Relaxed structures: MgCu2SnTe4

In MgCu2SnTe4, one Sn atom in 4 was replaced by Ga, Hf or Bi. All runs used one cell of 32 atoms, in which the atoms and the lattice relaxed.

MgCu2SnTe4 (I-42m), relaxed in r2SCAN+SOC:
{"group": "I-42m", "cell": {"a": 6.234, "c": 12.362}, "sites": [["Cu", "4d", 0, 0.5, 0.25], ["Mg", "2a", 0, 0, 0], ["Sn", "2b", 0, 0, 0.5], ["Te", "8i", 0.2498, 0.2498, 0.8597]]}

Ga substituting for Sn in MgCu2SnTe4 (I-42m), 1 in 4, relaxed in r2SCAN:
{"group": "I-4m2", "cell": {"a": 8.748, "c": 24.706}, "sites": [["Cu", "16j", 0.2455, 0.2492, 0.3768], ["Ga", "2b", 0, 0, 0.5], ["Mg", "4e", 0, 0, 0.2493], ["Mg", "4f", 0, 0.5, 0.0018], ["Sn", "2a", 0, 0, 0], ["Sn", "2c", 0, 0.5, 0.25], ["Sn", "2d", 0, 0.5, 0.75], ["Te", "8i", 0, 0.239, 0.4342], ["Te", "8i", 0, 0.249, 0.6794], ["Te", "8i", 0, 0.2509, 0.1789], ["Te", "8i", 0, 0.2509, 0.9299]]}

Ga substituting for Sn in MgCu2SnTe4 (I-42m), 1 in 4, relaxed in PBEsol:
{"group": "I-4m2", "cell": {"a": 8.682, "c": 24.509}, "sites": [["Cu", "16j", 0.2457, 0.2494, 0.3767], ["Ga", "2b", 0, 0, 0.5], ["Mg", "4e", 0, 0, 0.2493], ["Mg", "4f", 0, 0.5, 0.0018], ["Sn", "2a", 0, 0, 0], ["Sn", "2c", 0, 0.5, 0.25], ["Sn", "2d", 0, 0.5, 0.75], ["Te", "8i", 0, 0.2387, 0.4334], ["Te", "8i", 0, 0.2486, 0.6784], ["Te", "8i", 0, 0.2504, 0.1779], ["Te", "8i", 0, 0.2516, 0.9289]]}

Ga substituting for Sn in MgCu2SnTe4 (I-42m), 1 in 4, relaxed in r2SCAN+SOC:
{"group": "I-4m2", "cell": {"a": 8.758, "c": 24.673}, "sites": [["Cu", "16j", 0.2455, 0.2491, 0.3767], ["Ga", "2b", 0, 0, 0.5], ["Mg", "4e", 0, 0, 0.2492], ["Mg", "4f", 0, 0.5, 0.0018], ["Sn", "2a", 0, 0, 0], ["Sn", "2c", 0, 0.5, 0.25], ["Sn", "2d", 0, 0.5, 0.75], ["Te", "8i", 0, 0.2391, 0.4342], ["Te", "8i", 0, 0.2486, 0.6794], ["Te", "8i", 0, 0.2508, 0.1788], ["Te", "8i", 0, 0.2512, 0.9298]]}

Ga substituting for Sn in MgCu2SnTe4 (I-42m), 1 in 4, relaxed in HSE06:
{"group": "I-4m2", "cell": {"a": 8.794, "c": 24.629}, "sites": [["Cu", "16j", 0.2455, 0.2499, 0.3767], ["Ga", "2b", 0, 0, 0.5], ["Mg", "4e", 0, 0, 0.2498], ["Mg", "4f", 0, 0.5, 0.0022], ["Sn", "2a", 0, 0, 0], ["Sn", "2c", 0, 0.5, 0.25], ["Sn", "2d", 0, 0.5, 0.75], ["Te", "8i", 0, 0.2382, 0.4346], ["Te", "8i", 0, 0.2493, 0.9309], ["Te", "8i", 0, 0.2512, 0.6802], ["Te", "8i", 0, 0.2518, 0.1802]]}

Hf substituting for Sn in MgCu2SnTe4 (I-42m), 1 in 4, relaxed in r2SCAN:
{"group": "I-4m2", "cell": {"a": 8.817, "c": 24.681}, "sites": [["Cu", "16j", 0.2484, 0.2495, 0.8746], ["Hf", "2b", 0, 0, 0.5], ["Mg", "4e", 0, 0, 0.2498], ["Mg", "4f", 0, 0.5, 0.0004], ["Sn", "2a", 0, 0, 0], ["Sn", "2c", 0, 0.5, 0.25], ["Sn", "2d", 0, 0.5, 0.75], ["Te", "8i", 0, 0.2458, 0.4317], ["Te", "8i", 0, 0.2499, 0.6799], ["Te", "8i", 0, 0.25, 0.18], ["Te", "8i", 0, 0.2501, 0.9301]]}

Hf substituting for Sn in MgCu2SnTe4 (I-42m), 1 in 4, relaxed in PBEsol:
{"group": "I-4m2", "cell": {"a": 8.747, "c": 24.47}, "sites": [["Cu", "16j", 0.249, 0.2495, 0.8748], ["Hf", "2b", 0, 0, 0.5], ["Mg", "4e", 0, 0, 0.2498], ["Mg", "4f", 0, 0.5, 0.0003], ["Sn", "2a", 0, 0, 0], ["Sn", "2c", 0, 0.5, 0.25], ["Sn", "2d", 0, 0.5, 0.75], ["Te", "8i", 0, 0.2453, 0.4308], ["Te", "8i", 0, 0.2494, 0.6788], ["Te", "8i", 0, 0.2495, 0.179], ["Te", "8i", 0, 0.2506, 0.9292]]}

Hf substituting for Sn in MgCu2SnTe4 (I-42m), 1 in 4, relaxed in r2SCAN+SOC:
{"group": "I-4m2", "cell": {"a": 8.816, "c": 24.701}, "sites": [["Cu", "16j", 0.2485, 0.2497, 0.8747], ["Hf", "2b", 0, 0, 0.5], ["Mg", "4e", 0, 0, 0.2497], ["Mg", "4f", 0, 0.5, 0.0004], ["Sn", "2a", 0, 0, 0], ["Sn", "2c", 0, 0.5, 0.25], ["Sn", "2d", 0, 0.5, 0.75], ["Te", "8i", 0, 0.2459, 0.4318], ["Te", "8i", 0, 0.2495, 0.6799], ["Te", "8i", 0, 0.2498, 0.1799], ["Te", "8i", 0, 0.2504, 0.9301]]}

Hf substituting for Sn in MgCu2SnTe4 (I-42m), 1 in 4, relaxed in HSE06:
{"group": "I-4m2", "cell": {"a": 8.853, "c": 24.712}, "sites": [["Cu", "16j", 0.2484, 0.2489, 0.8745], ["Hf", "2b", 0, 0, 0.5], ["Mg", "4e", 0, 0, 0.2504], ["Mg", "4f", 0, 0.5, 0.0002], ["Sn", "2a", 0, 0, 0], ["Sn", "2c", 0, 0.5, 0.25], ["Sn", "2d", 0, 0.5, 0.75], ["Te", "8i", 0, 0.2457, 0.4323], ["Te", "8i", 0, 0.2481, 0.9312], ["Te", "8i", 0, 0.2511, 0.1815], ["Te", "8i", 0, 0.2522, 0.6807]]}

Bi substituting for Sn in MgCu2SnTe4 (I-42m), 1 in 4, relaxed in r2SCAN:
{"group": "I-4m2", "cell": {"a": 8.828, "c": 24.903}, "sites": [["Bi", "2b", 0, 0, 0.5], ["Cu", "16j", 0.2467, 0.2484, 0.126], ["Mg", "4e", 0, 0, 0.2536], ["Mg", "4f", 0, 0.5, 0.5001], ["Sn", "2a", 0, 0, 0], ["Sn", "2c", 0, 0.5, 0.25], ["Sn", "2d", 0, 0.5, 0.75], ["Te", "8i", 0, 0.2455, 0.1824], ["Te", "8i", 0, 0.2492, 0.9299], ["Te", "8i", 0, 0.2531, 0.6788], ["Te", "8i", 0, 0.264, 0.426]]}

Bi substituting for Sn in MgCu2SnTe4 (I-42m), 1 in 4, relaxed in PBEsol:
{"group": "I-4m2", "cell": {"a": 8.759, "c": 24.697}, "sites": [["Bi", "2b", 0, 0, 0.5], ["Cu", "16j", 0.247, 0.2484, 0.126], ["Mg", "4e", 0, 0, 0.2535], ["Mg", "4f", 0, 0.5, 0.5005], ["Sn", "2a", 0, 0, 0], ["Sn", "2c", 0, 0.5, 0.25], ["Sn", "2d", 0, 0.5, 0.75], ["Te", "8i", 0, 0.2452, 0.1813], ["Te", "8i", 0, 0.2494, 0.9288], ["Te", "8i", 0, 0.2526, 0.6778], ["Te", "8i", 0, 0.2642, 0.4253]]}

Bi substituting for Sn in MgCu2SnTe4 (I-42m), 1 in 4, relaxed in r2SCAN+SOC:
{"group": "I-4m2", "cell": {"a": 8.828, "c": 24.932}, "sites": [["Bi", "2b", 0, 0, 0.5], ["Cu", "16j", 0.2465, 0.2484, 0.1261], ["Mg", "4e", 0, 0, 0.2538], ["Mg", "4f", 0, 0.5, 0.5001], ["Sn", "2a", 0, 0, 0], ["Sn", "2c", 0, 0.5, 0.25], ["Sn", "2d", 0, 0.5, 0.75], ["Te", "8i", 0, 0.2449, 0.1825], ["Te", "8i", 0, 0.2494, 0.9299], ["Te", "8i", 0, 0.2529, 0.6787], ["Te", "8i", 0, 0.2653, 0.4257]]}

Bi substituting for Sn in MgCu2SnTe4 (I-42m), 1 in 4, relaxed in HSE06:
{"group": "I-4m2", "cell": {"a": 8.872, "c": 24.831}, "sites": [["Bi", "2b", 0, 0, 0.5], ["Cu", "16j", 0.2475, 0.2484, 0.1258], ["Mg", "4e", 0, 0, 0.2526], ["Mg", "4f", 0, 0.5, 0.5003], ["Sn", "2a", 0, 0, 0], ["Sn", "2c", 0, 0.5, 0.25], ["Sn", "2d", 0, 0.5, 0.75], ["Te", "8i", 0, 0.2475, 0.931], ["Te", "8i", 0, 0.2488, 0.1827], ["Te", "8i", 0, 0.2541, 0.6803], ["Te", "8i", 0, 0.2611, 0.4272]]}
